Relaxed structures: Sc6AlN7

Hydrostatic pressure was applied to Sc6AlN7. The atoms and the lattice relaxed at each pressure.

Sc6AlN7 (I4/mmm), relaxed in r2SCAN (VASP):
{"group": "I4/mmm", "cell": {"a": 3.162, "c": 31.043}, "sites": [["Al", "2a", 0, 0, 0], ["N", "2b", 0, 0, 0.5], ["N", "4e", 0, 0, 0.0661], ["N", "4e", 0, 0, 0.2134], ["N", "4e", 0, 0, 0.3592], ["Sc", "4e", 0, 0, 0.1405], ["Sc", "4e", 0, 0, 0.2865], ["Sc", "4e", 0, 0, 0.4324]]}

Sc6AlN7 (I4/mmm), relaxed in PBEsol (VASP):
{"group": "I4/mmm", "cell": {"a": 3.138, "c": 30.85}, "sites": [["Al", "2a", 0, 0, 0], ["N", "2b", 0, 0, 0.5], ["N", "4e", 0, 0, 0.0668], ["N", "4e", 0, 0, 0.2135], ["N", "4e", 0, 0, 0.3589], ["Sc", "4e", 0, 0, 0.1408], ["Sc", "4e", 0, 0, 0.2864], ["Sc", "4e", 0, 0, 0.4319]]}

Sc6AlN7 (I4/mmm), at 1.5 GPa, relaxed in r2SCAN (VASP):
{"group": "I4/mmm", "cell": {"a": 3.155, "c": 30.974}, "sites": [["Al", "2a", 0, 0, 0], ["N", "2b", 0, 0, 0.5], ["N", "4e", 0, 0, 0.0662], ["N", "4e", 0, 0, 0.2134], ["N", "4e", 0, 0, 0.3591], ["Sc", "4e", 0, 0, 0.1405], ["Sc", "4e", 0, 0, 0.2865], ["Sc", "4e", 0, 0, 0.4324]]}

Sc6AlN7 (I4/mmm), at 1.5 GPa, relaxed in PBEsol (VASP):
{"group": "I4/mmm", "cell": {"a": 3.131, "c": 30.782}, "sites": [["Al", "2a", 0, 0, 0], ["N", "2b", 0, 0, 0.5], ["N", "4e", 0, 0, 0.0668], ["N", "4e", 0, 0, 0.2135], ["N", "4e", 0, 0, 0.3589], ["Sc", "4e", 0, 0, 0.1408], ["Sc", "4e", 0, 0, 0.2863], ["Sc", "4e", 0, 0, 0.4318]]}

Sc6AlN7 (I4/mmm), at 3 GPa, relaxed in r2SCAN (VASP):
{"group": "I4/mmm", "cell": {"a": 3.148, "c": 30.908}, "sites": [["Al", "2a", 0, 0, 0], ["N", "2b", 0, 0, 0.5], ["N", "4e", 0, 0, 0.0662], ["N", "4e", 0, 0, 0.2134], ["N", "4e", 0, 0, 0.3591], ["Sc", "4e", 0, 0, 0.1405], ["Sc", "4e", 0, 0, 0.2865], ["Sc", "4e", 0, 0, 0.4323]]}

Sc6AlN7 (I4/mmm), at 3 GPa, relaxed in PBEsol (VASP):
{"group": "I4/mmm", "cell": {"a": 3.124, "c": 30.715}, "sites": [["Al", "2a", 0, 0, 0], ["N", "2b", 0, 0, 0.5], ["N", "4e", 0, 0, 0.0669], ["N", "4e", 0, 0, 0.2135], ["N", "4e", 0, 0, 0.3589], ["Sc", "4e", 0, 0, 0.1408], ["Sc", "4e", 0, 0, 0.2863], ["Sc", "4e", 0, 0, 0.4318]]}

Sc6AlN7 (I4/mmm), at 4.5 GPa, relaxed in r2SCAN (VASP):
{"group": "I4/mmm", "cell": {"a": 3.141, "c": 30.844}, "sites": [["Al", "2a", 0, 0, 0], ["N", "2b", 0, 0, 0.5], ["N", "4e", 0, 0, 0.0662], ["N", "4e", 0, 0, 0.2134], ["N", "4e", 0, 0, 0.3591], ["Sc", "4e", 0, 0, 0.1405], ["Sc", "4e", 0, 0, 0.2865], ["Sc", "4e", 0, 0, 0.4323]]}

Sc6AlN7 (I4/mmm), at 4.5 GPa, relaxed in PBEsol (VASP):
{"group": "I4/mmm", "cell": {"a": 3.117, "c": 30.651}, "sites": [["Al", "2a", 0, 0, 0], ["N", "2b", 0, 0, 0.5], ["N", "4e", 0, 0, 0.0669], ["N", "4e", 0, 0, 0.2135], ["N", "4e", 0, 0, 0.3589], ["Sc", "4e", 0, 0, 0.1408], ["Sc", "4e", 0, 0, 0.2863], ["Sc", "4e", 0, 0, 0.4318]]}

Sc6AlN7 (I4/mmm), at 6 GPa, relaxed in r2SCAN (VASP):
{"group": "I4/mmm", "cell": {"a": 3.134, "c": 30.78}, "sites": [["Al", "2a", 0, 0, 0], ["N", "2b", 0, 0, 0.5], ["N", "4e", 0, 0, 0.0663], ["N", "4e", 0, 0, 0.2134], ["N", "4e", 0, 0, 0.3591], ["Sc", "4e", 0, 0, 0.1405], ["Sc", "4e", 0, 0, 0.2864], ["Sc", "4e", 0, 0, 0.4322]]}

Sc6AlN7 (I4/mmm), at 6 GPa, relaxed in PBEsol (VASP):
{"group": "I4/mmm", "cell": {"a": 3.11, "c": 30.588}, "sites": [["Al", "2a", 0, 0, 0], ["N", "2b", 0, 0, 0.5], ["N", "4e", 0, 0, 0.0669], ["N", "4e", 0, 0, 0.2135], ["N", "4e", 0, 0, 0.3589], ["Sc", "4e", 0, 0, 0.1408], ["Sc", "4e", 0, 0, 0.2863], ["Sc", "4e", 0, 0, 0.4317]]}
